Tetragonal Li3PSe4 from first principles

Li3PSe4 was built from Li3PS4 (I-42m) by replacing S by Se.

Method
The geometry is from PBE (GPAW, 400 eV cutoff) under symmetry constraints. Single-point runs followed with r2SCAN+rVV10 (VASP). Values from the machine-learned potential PET-OMat-S+D3(BJ) follow a separate relaxation.

Computing times, on virtual CPUs of a shared server
Method | k-points | One run
PBE (GPAW) | 6×6×6 | 30 s on 2 CPUs
r2SCAN+rVV10 (VASP) | 6×6×6 | not given
PET-OMat-S+D3(BJ) | n/a | under 1 s on 1 CPU
One run is the wall time to compute the 8-atom cell from scratch, at fixed geometry with those k-points, plus any analysis of its bands, orbitals and charges, which differs between methods.

The formation energy's elemental references include orthorhombic P.

Structure
{"space_group": "I-42m (No. 121)", "abc_angstrom": [5.963, 5.963, 10.598], "angles": [90, 90, 90], "sites": [["Li", "2b", 0, 0, 0.5], ["Li", "4d", 0, 0.5, 0.25], ["P", "2a", 0, 0, 0], ["Se", "8i", 0.2169, 0.2169, 0.1218]]}

Li has 4 Se at 2.52 to 2.71 Å; P has 4 Se at 2.24 Å.

Properties
Property | Method and value
Band gap (eV) | PBE gives 1.87, r2SCAN+rVV10 gives 2.17
Formation energy (eV/atom) | PBE gives −0.768, PET-OMat-S+D3(BJ) gives −0.765
Volume per atom (Å³) | PBE gives 23.55, PET-OMat-S+D3(BJ) gives 21.86
Bulk modulus (GPa) | PET-OMat-S+D3(BJ) gives 32
Harmonic-mean electron mass (m_e) | PBE gives 1.062
Harmonic-mean hole mass (m_e) | PBE gives 1.05

In PBE the gap is direct; the valence edge is mainly Se p; the conduction edge is mainly Se p and P s.

Stability
At 0 K, PET-OMat-S+D3(BJ) finds a vibration that is very soft or unstable.